Relaxed structures: HfV2H4

The amount of Ni in HfV2H4 was varied, by putting it in place of one V atom in cells of 28 and 14 atoms. In each cell the atoms and the lattice relaxed.

HfV2H4 (I41/a), relaxed in r2SCAN:
{"group": "I4_1/a", "origin": 2, "cell": {"a": 5.393, "c": 7.795}, "sites": [["H", "16f", 0.1813, 0.0671, 0.8136], ["Hf", "4b", 0, 0.25, 0.625], ["V", "8c", 0, 0, 0]]}

HfV2H4 (I41/a), relaxed in PBEsol:
{"group": "I4_1/a", "origin": 2, "cell": {"a": 5.362, "c": 7.747}, "sites": [["H", "16f", 0.1817, 0.0673, 0.8137], ["Hf", "4b", 0, 0.25, 0.625], ["V", "8c", 0, 0, 0]]}

HfV2H4 (I41/a), relaxed in HSE06:
{"group": "I4_1/a", "origin": 2, "cell": {"a": 5.374, "c": 7.768}, "sites": [["H", "16f", 0.1805, 0.0653, 0.8136], ["Hf", "4b", 0, 0.25, 0.625], ["V", "8c", 0, 0, 0]]}

Ni substituting for V in HfV2H4 (I41/a), 12.5% Ni, relaxed in r2SCAN:
28
Lattice="0.027 5.4415 0.0485 5.282 0.0266 -0.0011 0.001 -0.0702 -7.8056" pbc="T T T"
H 4.348 1.683 -7.307
H 0.973 3.632 -7.322
V 2.649 1.312 -6.818
V 2.662 4.033 -6.794
H 0.949 0.941 -6.33
H 4.352 4.434 -6.266
Hf 0.022 2.662 -5.83
H 3.608 1.689 -5.331
H 1.697 3.676 -5.339
V 1.365 5.391 -4.858
V 3.944 5.401 -4.824
H 0.852 1.63 -4.306
H 4.342 3.667 -4.343
Hf 2.624 2.67 -3.856
H 3.724 0.981 -3.405
H 1.718 4.452 -3.382
Ni 0.007 1.334 -2.915
V 0.021 4.055 -2.891
H 1.572 1.714 -2.426
H 3.606 3.684 -2.4
Hf 2.672 0.025 -1.975
H 4.444 1.065 -1.525
H 0.981 4.469 -1.44
V 1.379 2.735 -0.958
V 3.958 2.745 -0.925
H 1.688 1.006 -0.5
H 3.627 4.46 -0.443
Hf 5.275 0.033 -0.001

Ni substituting for V in HfV2H4 (I41/a), 12.5% Ni, relaxed in PBEsol:
28
Lattice="0.0184 5.4039 0.0521 5.254 0.0182 -0.0036 0.0049 -0.0753 -7.767" pbc="T T T"
H 4.328 1.659 -7.271
H 0.964 3.604 -7.281
V 2.636 1.294 -6.785
V 2.645 3.996 -6.759
H 0.944 0.929 -6.299
H 4.326 4.389 -6.237
Hf 0.019 2.638 -5.795
H 3.583 1.668 -5.307
H 1.685 3.644 -5.31
V 1.338 5.348 -4.826
V 3.923 5.352 -4.803
H 0.862 1.619 -4.284
H 4.313 3.635 -4.32
Hf 2.613 2.643 -3.837
H 3.691 0.96 -3.396
H 1.707 4.408 -3.364
Ni 0.006 1.323 -2.9
V 0.016 4.025 -2.874
H 1.576 1.704 -2.407
H 3.579 3.659 -2.387
Hf 2.653 0.02 -1.965
H 4.404 1.045 -1.519
H 0.972 4.432 -1.43
V 1.362 2.715 -0.948
V 3.947 2.72 -0.925
H 1.684 0.995 -0.496
H 3.6 4.423 -0.441
Hf 5.248 0.026 -0.008

Ni substituting for V in HfV2H4 (I41/a), 12.5% Ni, relaxed in HSE06:
28
Lattice="0.0516 5.4544 0.0594 5.2475 0.0507 -0.0041 0.0052 -0.0862 -7.7957" pbc="T T T"
H 4.332 1.698 -7.289
H 0.989 3.618 -7.309
V 2.641 1.314 -6.808
V 2.667 4.041 -6.779
H 0.95 0.93 -6.328
H 4.345 4.463 -6.249
Hf 0.037 2.652 -5.809
H 3.591 1.699 -5.318
H 1.708 3.69 -5.326
V 1.424 5.4 -4.864
V 3.916 5.434 -4.823
H 0.86 1.6 -4.296
H 4.338 3.711 -4.337
Hf 2.619 2.683 -3.839
H 3.739 0.97 -3.402
H 1.721 4.477 -3.375
Ni 0.015 1.331 -2.909
V 0.041 4.058 -2.879
H 1.538 1.744 -2.419
H 3.608 3.691 -2.387
Hf 2.658 0.031 -1.983
H 4.417 1.113 -1.525
H 0.991 4.457 -1.425
V 1.413 2.734 -0.939
V 3.904 2.767 -0.898
H 1.686 1.014 -0.503
H 3.621 4.478 -0.436
Hf 5.24 0.062 -0.012

Ni substituting for V in HfV2H4 (I41/a), 25% Ni, relaxed in r2SCAN:
14
Lattice="0.0388 5.4542 0.1098 5.1885 0.0382 -0.0172 2.626 2.6666 -3.8696" pbc="T T T"
Hf 7.779 2.686 -3.853
H 6.912 4.456 -3.358
H 3.692 6.389 -3.332
V 5.227 4.069 -2.872
Ni 5.246 6.796 -2.817
H 6.761 1.749 -2.411
H 3.541 3.682 -2.385
Hf 2.675 5.452 -1.89
H 6.16 4.499 -1.384
H 4.419 6.51 -1.422
V 1.32 2.717 -0.928
V 3.914 2.736 -0.937
H 1.667 0.972 -0.49
H 3.447 4.415 -0.342

Ni substituting for V in HfV2H4 (I41/a), 25% Ni, relaxed in PBEsol:
14
Lattice="0.0256 5.4339 0.1108 5.1537 0.0258 -0.019 2.6035 2.6493 -3.843" pbc="T T T"
Hf 7.726 2.656 -3.835
H 6.863 4.415 -3.337
H 3.637 6.355 -3.312
V 5.183 4.041 -2.853
Ni 5.196 6.758 -2.797
H 6.73 1.726 -2.393
H 3.504 3.666 -2.368
Hf 2.64 5.425 -1.87
H 6.107 4.461 -1.373
H 4.361 6.476 -1.406
V 1.305 2.703 -0.922
V 3.882 2.716 -0.931
H 1.656 0.971 -0.489
H 3.428 4.39 -0.345

Ni substituting for V in HfV2H4 (I41/a), 25% Ni, relaxed in HSE06:
14
Lattice="0.0682 5.4535 0.1382 5.1465 0.0664 -0.0206 2.6219 2.6603 -3.8706" pbc="T T T"
Hf 7.731 2.717 -3.85
H 6.88 4.485 -3.35
H 3.712 6.366 -3.32
V 5.209 4.082 -2.864
Ni 5.243 6.809 -2.795
H 6.705 1.797 -2.408
H 3.537 3.678 -2.378
Hf 2.686 5.447 -1.878
H 6.123 4.518 -1.369
H 4.42 6.54 -1.407
V 1.324 2.718 -0.918
V 3.898 2.752 -0.929
H 1.672 0.986 -0.489
H 3.444 4.417 -0.312
